Crystal record: Sr2Nb2O7 (C2/m)

This crystal was derived from Ca2Nb2O7 (C2/m) by replacing Ca by Sr.

How was it computed?
The geometry is from r2SCAN (our DFT code, 500 eV cutoff) under symmetry constraints. Values from PBEsol (our DFT code) follow a separate relaxation.

Computing times, on virtual CPUs of a shared AMD EPYC server
Method | k-points | One run
r2SCAN (our DFT code) | 5×5×5 | 66 s on 1 CPU
PBEsol (our DFT code) | 5×5×5 | 26 s on 1 CPU
rSCAN (VASP) | 5×5×5 | not given
HSE06 (our DFT code) | 3×3×3 | 55 s on 1 CPU
CAM-B3LYP (our DFT code) | 3×3×3 | 78 s on 1 CPU
One run is the wall time to compute the 11-atom cell from scratch, at fixed geometry with those k-points, plus any analysis of its bands, orbitals and charges, which differs between methods.

For the thermal conductivity, force constants were fitted to randomly displaced supercells, with k-meshes of their own, for the phonons' Boltzmann equation with three-phonon, four-phonon and isotope scattering. The crystal is perfect, ordered and at its 0 K volume, and conduction and scattering by electrons are left out. With PBEsol, half of about 90 measured crystals came within a fifth and nine in ten within a factor of 1.7, not counting the softest and most anharmonic, for which no value is given. Heat that tunnels between modes is added, by Wigner's formula. Where vibrations are sensitive to thermal motion, as here, PBEsol has typically come out a sixth too low.

Where are the atoms?
{"space_group": "C2/m (No. 12)", "abc_angstrom": [6.99, 10.259, 5.599], "angles": [90, 102.14, 90], "sites": [["O", "2c", 0, 0, 0.5], ["O", "4i", 0.5717, 0, 0.2994], ["O", "8j", 0.2291, 0.1497, 0.2163], ["Sr", "4g", 0, 0.3119, 0], ["Nb", "4i", 0.2475, 0, 0.3981]]}

What is known of its stability?
At 0 K, r2SCAN finds no imaginary vibration at the zone centre.

What does the calculation predict?
Method | Band gap (eV) | Formation energy (eV/atom) | Volume per atom (Å³) | Mean lattice thermal conductivity at 300 K (W/(m K))
r2SCAN | 4.54 | −3.129 | 17.84 | n/a
PBEsol | 4.02 | −2.941 | 17.55 | 2.95

In r2SCAN the gap is indirect; the valence edge is mainly O p; the conduction edge is mainly Nb d. CAM-B3LYP typically makes a semiconductor's gap 2.5 eV too wide. The hybrid CAM-B3LYP in our DFT code disagrees on the band gap, giving 8.80 eV.

What has been measured?
A sample of this composition has been made, with a cell that fits Cmc21 (quoted by Nezu et al., 2017).